Relaxed structures: Ta2WMoP4

In Ta2WMoP4, every W atom was replaced by Nb or Re. Each began in the structure of Ta2WMoP4, and the atoms and the lattice relaxed within its symmetry.

Ta2WMoP4 (Pmm2), relaxed in r2SCAN+rVV10 (VASP):
{"group": "Pmm2", "cell": {"a": 3.266, "b": 6.502, "c": 5.661}, "sites": [["Mo", "1a", 0, 0, 0.9995], ["P", "2g", 0, 0.2429, 0.333], ["P", "2h", 0.5, 0.2442, 0.8335], ["Ta", "1b", 0, 0.5, 0.9995], ["Ta", "1d", 0.5, 0.5, 0.5007], ["W", "1c", 0.5, 0, 0.5006]]}

Ta2NbMoP4 (Pmm2), relaxed in PBEsol (GPAW):
{"group": "Pmm2", "cell": {"a": 3.269, "b": 6.56, "c": 5.663}, "sites": [["Mo", "1a", 0, 0, 0.0004], ["Nb", "1c", 0.5, 0, 0.4997], ["P", "2g", 0, 0.2473, 0.3309], ["P", "2h", 0.5, 0.2447, 0.8359], ["Ta", "1b", 0, 0.5, 0.0001], ["Ta", "1d", 0.5, 0.5, 0.4996]]}

Ta2ReMoP4 (Pmm2), relaxed in PBEsol (GPAW):
{"group": "Pmm2", "cell": {"a": 3.246, "b": 6.455, "c": 5.611}, "sites": [["Mo", "1a", 0, 0, 0.9986], ["P", "2g", 0, 0.2422, 0.3338], ["P", "2h", 0.5, 0.2431, 0.8332], ["Re", "1c", 0.5, 0, 0.5015], ["Ta", "1b", 0, 0.5, 0.9995], ["Ta", "1d", 0.5, 0.5, 0.4998]]}

Ta2ReMoP4 (Pmm2), relaxed in r2SCAN+rVV10 (VASP):
{"group": "Pmm2", "cell": {"a": 3.263, "b": 6.457, "c": 5.643}, "sites": [["Mo", "1a", 0, 0, 0.999], ["P", "2g", 0, 0.2427, 0.3341], ["P", "2h", 0.5, 0.2432, 0.8329], ["Re", "1c", 0.5, 0, 0.5012], ["Ta", "1b", 0, 0.5, 0.9995], ["Ta", "1d", 0.5, 0.5, 0.4998]]}
